Relaxed structures: Ba2ScBiPb2O9

In Ba2ScBiPb2O9, every Pb atom was replaced by Zr, Nb or Sn. Each began in the structure of Ba2ScBiPb2O9, and the atoms and the lattice relaxed within its symmetry.

Ba2ScBiPb2O9 (Cmmm), unstable to distortion according to a learned potential, relaxed in r2SCAN (VASP):
{"group": "Cmmm", "cell": {"a": 5.935, "b": 17.906, "c": 4.238}, "sites": [["Ba", "4i", 0, 0.3459, 0], ["Bi", "2a", 0, 0, 0], ["O", "2b", 0, 0.5, 0], ["O", "4f", 0.25, 0.25, 0.5], ["O", "4i", 0, 0.1432, 0], ["O", "8q", 0.2472, 0.0787, 0.5], ["Pb", "4j", 0, 0.164, 0.5], ["Sc", "2c", 0, 0.5, 0.5]]}

Ba2ScBiZr2O9 (Cmmm), unstable to distortion according to a learned potential, relaxed in PBEsol (VASP):
{"group": "Cmmm", "cell": {"a": 5.874, "b": 17.48, "c": 4.137}, "sites": [["Ba", "4i", 0, 0.3424, 0], ["Bi", "2a", 0, 0, 0], ["O", "2b", 0, 0.5, 0], ["O", "4f", 0.25, 0.25, 0.5], ["O", "4i", 0, 0.1536, 0], ["O", "8q", 0.2432, 0.0804, 0.5], ["Sc", "2c", 0, 0.5, 0.5], ["Zr", "4j", 0, 0.1652, 0.5]]}

Ba2ScBiNb2O9 (Cmmm), unstable to distortion according to a learned potential, relaxed in PBEsol (VASP):
{"group": "Cmmm", "cell": {"a": 5.725, "b": 17.46, "c": 4.068}, "sites": [["Ba", "4i", 0, 0.3378, 0], ["Bi", "2a", 0, 0, 0], ["Nb", "4j", 0, 0.1673, 0.5], ["O", "2b", 0, 0.5, 0], ["O", "4f", 0.25, 0.25, 0.5], ["O", "4i", 0, 0.1667, 0], ["O", "8q", 0.2419, 0.087, 0.5], ["Sc", "2c", 0, 0.5, 0.5]]}

Ba2ScBiSn2O9 (Cmmm), unstable to distortion according to a learned potential, relaxed in PBEsol (VASP):
{"group": "Cmmm", "cell": {"a": 5.793, "b": 17.32, "c": 4.109}, "sites": [["Ba", "4i", 0, 0.34, 0], ["Bi", "2a", 0, 0, 0], ["O", "2b", 0, 0.5, 0], ["O", "4f", 0.25, 0.25, 0.5], ["O", "4i", 0, 0.1562, 0], ["O", "8q", 0.2392, 0.0807, 0.5], ["Sc", "2c", 0, 0.5, 0.5], ["Sn", "4j", 0, 0.166, 0.5]]}

Ba2ScBiSn2O9 (Cmmm), held on the lattice of Ba2ScBiPb2O9, relaxed in r2SCAN (VASP):
{"group": "Cmmm", "cell": {"a": 5.935, "b": 17.906, "c": 4.238}, "sites": [["Ba", "4i", 0, 0.3399, 0], ["Bi", "2a", 0, 0, 0], ["O", "2b", 0, 0.5, 0], ["O", "4f", 0.25, 0.25, 0.5], ["O", "4i", 0, 0.156, 0], ["O", "8q", 0.2379, 0.0814, 0.5], ["Sc", "2c", 0, 0.5, 0.5], ["Sn", "4j", 0, 0.1655, 0.5]]}

Ba2ScBiSn2O9 (Cmmm), held on the lattice of Ba2ScBiPb2O9, relaxed in PBEsol (VASP):
{"group": "Cmmm", "cell": {"a": 5.901, "b": 17.898, "c": 4.216}, "sites": [["Ba", "4i", 0, 0.3417, 0], ["Bi", "2a", 0, 0, 0], ["O", "2b", 0, 0.5, 0], ["O", "4f", 0.25, 0.25, 0.5], ["O", "4i", 0, 0.1533, 0], ["O", "8q", 0.24, 0.0811, 0.5], ["Sc", "2c", 0, 0.5, 0.5], ["Sn", "4j", 0, 0.1654, 0.5]]}
